Relaxed structures: Pt2Ni2GeSi3

In Pt2Ni2GeSi3, every Ni atom was replaced by Co or Ir. Each began in the structure of Pt2Ni2GeSi3, and the atoms and the lattice relaxed within its symmetry.

Pt2Ir2GeSi3 (Pm), held on the lattice of Pt2Ni2GeSi3, relaxed in PBEsol (VASP):
{"group": "Pm", "cell": {"a": 5.399, "b": 3.517, "c": 5.801, "beta": 90.51}, "sites": [["Ge", "1a", 0.1796, 0, 0.5851], ["Ir", "1a", 0.003, 0, 0.1943], ["Ir", "1b", 0.4992, 0.5, 0.697], ["Pt", "1a", 0.509, 0, 0.2997], ["Pt", "1b", 0.9895, 0.5, 0.8135], ["Si", "1a", 0.6733, 0, 0.9147], ["Si", "1b", 0.3212, 0.5, 0.0811], ["Si", "1b", 0.8252, 0.5, 0.4147]]}
